Relaxed structures: Mg2GeO4

In Mg2GeO4, one Ge atom in 8 was replaced by In, Sn or Bi. All runs used one cell of 56 atoms, in which the atoms and the lattice relaxed.

Mg2GeO4 (Fd-3m), relaxed in r2SCAN+D3(BJ)-ATM:
{"group": "Fd-3m", "origin": 2, "cell": {"a": 8.228}, "sites": [["Ge", "8b", 0.125, 0.125, 0.625], ["Mg", "16c", 0, 0, 0], ["O", "32e", 0.0002, 0.0002, 0.7498]]}

In substituting for Ge in Mg2GeO4 (Fd-3m), 1 in 8, relaxed in r2SCAN:
{"group": "P-43m", "cell": {"a": 8.308}, "sites": [["Ge", "3c", 0, 0.5, 0.5], ["Ge", "4e", 0.25, 0.25, 0.75], ["In", "1a", 0, 0, 0], ["Mg", "4e", 0.3751, 0.3751, 0.3751], ["Mg", "12i", 0.1275, 0.1275, 0.3777], ["O", "4e", 0.1414, 0.1414, 0.1414], ["O", "4e", 0.3744, 0.3744, 0.6256], ["O", "12i", 0.1254, 0.1254, 0.6264], ["O", "12i", 0.1258, 0.3779, 0.3779]]}

In substituting for Ge in Mg2GeO4 (Fd-3m), 1 in 8, relaxed in PBEsol:
{"group": "P-43m", "cell": {"a": 8.326}, "sites": [["Ge", "3c", 0, 0.5, 0.5], ["Ge", "4e", 0.25, 0.25, 0.75], ["In", "1a", 0, 0, 0], ["Mg", "4e", 0.3751, 0.3751, 0.3751], ["Mg", "12i", 0.1275, 0.1275, 0.3776], ["O", "4e", 0.1412, 0.1412, 0.1412], ["O", "4e", 0.3747, 0.3747, 0.6253], ["O", "12i", 0.1251, 0.1251, 0.6261], ["O", "12i", 0.1261, 0.3775, 0.3775]]}

In substituting for Ge in Mg2GeO4 (Fd-3m), 1 in 8, relaxed in r2SCAN+D3(BJ)-ATM:
{"group": "P-43m", "cell": {"a": 8.288}, "sites": [["Ge", "3c", 0, 0.5, 0.5], ["Ge", "4e", 0.25, 0.25, 0.75], ["In", "1a", 0, 0, 0], ["Mg", "4e", 0.3751, 0.3751, 0.3751], ["Mg", "12i", 0.1275, 0.1275, 0.3778], ["O", "4e", 0.1414, 0.1414, 0.1414], ["O", "4e", 0.3745, 0.3745, 0.6255], ["O", "12i", 0.1253, 0.1253, 0.6263], ["O", "12i", 0.1259, 0.3778, 0.3778]]}

Sn substituting for Ge in Mg2GeO4 (Fd-3m), 1 in 8, relaxed in r2SCAN:
{"group": "P-43m", "cell": {"a": 8.29}, "sites": [["Ge", "3c", 0, 0.5, 0.5], ["Ge", "4e", 0.2505, 0.2505, 0.7495], ["Mg", "4e", 0.3753, 0.3753, 0.3753], ["Mg", "12i", 0.1273, 0.1273, 0.3783], ["O", "4e", 0.1362, 0.1362, 0.1362], ["O", "4e", 0.3747, 0.3747, 0.6253], ["O", "12i", 0.125, 0.125, 0.627], ["O", "12i", 0.1254, 0.3769, 0.3769], ["Sn", "1a", 0, 0, 0]]}

Sn substituting for Ge in Mg2GeO4 (Fd-3m), 1 in 8, relaxed in PBEsol:
{"group": "P-43m", "cell": {"a": 8.309}, "sites": [["Ge", "3c", 0, 0.5, 0.5], ["Ge", "4e", 0.2504, 0.2504, 0.7496], ["Mg", "4e", 0.3752, 0.3752, 0.3752], ["Mg", "12i", 0.1272, 0.1272, 0.3784], ["O", "4e", 0.1363, 0.1363, 0.1363], ["O", "4e", 0.3749, 0.3749, 0.6251], ["O", "12i", 0.1247, 0.1247, 0.6267], ["O", "12i", 0.1257, 0.3766, 0.3766], ["Sn", "1a", 0, 0, 0]]}

Sn substituting for Ge in Mg2GeO4 (Fd-3m), 1 in 8, relaxed in r2SCAN+D3(BJ)-ATM:
{"group": "P-43m", "cell": {"a": 8.271}, "sites": [["Ge", "3c", 0, 0.5, 0.5], ["Ge", "4e", 0.2505, 0.2505, 0.7495], ["Mg", "4e", 0.3752, 0.3752, 0.3752], ["Mg", "12i", 0.1272, 0.1272, 0.3784], ["O", "4e", 0.1363, 0.1363, 0.1363], ["O", "4e", 0.3748, 0.3748, 0.6252], ["O", "12i", 0.1249, 0.1249, 0.6269], ["O", "12i", 0.1255, 0.3768, 0.3768], ["Sn", "1a", 0, 0, 0]]}

Bi substituting for Ge in Mg2GeO4 (Fd-3m), 1 in 8, spin-polarized, relaxed in r2SCAN:
{"group": "P-43m", "cell": {"a": 8.327}, "sites": [["Bi", "1a", 0, 0, 0], ["Ge", "3c", 0, 0.5, 0.5], ["Ge", "4e", 0.2504, 0.2504, 0.7496], ["Mg", "4e", 0.3754, 0.3754, 0.3754], ["Mg", "12i", 0.1289, 0.1289, 0.3816], ["O", "4e", 0.1451, 0.1451, 0.1451], ["O", "4e", 0.3744, 0.3744, 0.6256], ["O", "12i", 0.1247, 0.1247, 0.6282], ["O", "12i", 0.1259, 0.3781, 0.3781]]}

Bi substituting for Ge in Mg2GeO4 (Fd-3m), 1 in 8, spin-polarized, relaxed in PBEsol:
{"group": "P-43m", "cell": {"a": 8.345}, "sites": [["Bi", "1a", 0, 0, 0], ["Ge", "3c", 0, 0.5, 0.5], ["Ge", "4e", 0.2504, 0.2504, 0.7496], ["Mg", "4e", 0.3754, 0.3754, 0.3754], ["Mg", "12i", 0.1288, 0.1288, 0.3816], ["O", "4e", 0.145, 0.145, 0.145], ["O", "4e", 0.3746, 0.3746, 0.6254], ["O", "12i", 0.1244, 0.1244, 0.628], ["O", "12i", 0.1261, 0.3778, 0.3778]]}

Bi substituting for Ge in Mg2GeO4 (Fd-3m), 1 in 8, spin-polarized, relaxed in r2SCAN+D3(BJ)-ATM:
{"group": "P-43m", "cell": {"a": 8.307}, "sites": [["Bi", "1a", 0, 0, 0], ["Ge", "3c", 0, 0.5, 0.5], ["Ge", "4e", 0.2504, 0.2504, 0.7496], ["Mg", "4e", 0.3754, 0.3754, 0.3754], ["Mg", "12i", 0.1289, 0.1289, 0.3817], ["O", "4e", 0.1451, 0.1451, 0.1451], ["O", "4e", 0.3744, 0.3744, 0.6256], ["O", "12i", 0.1246, 0.1246, 0.6281], ["O", "12i", 0.126, 0.378, 0.378]]}
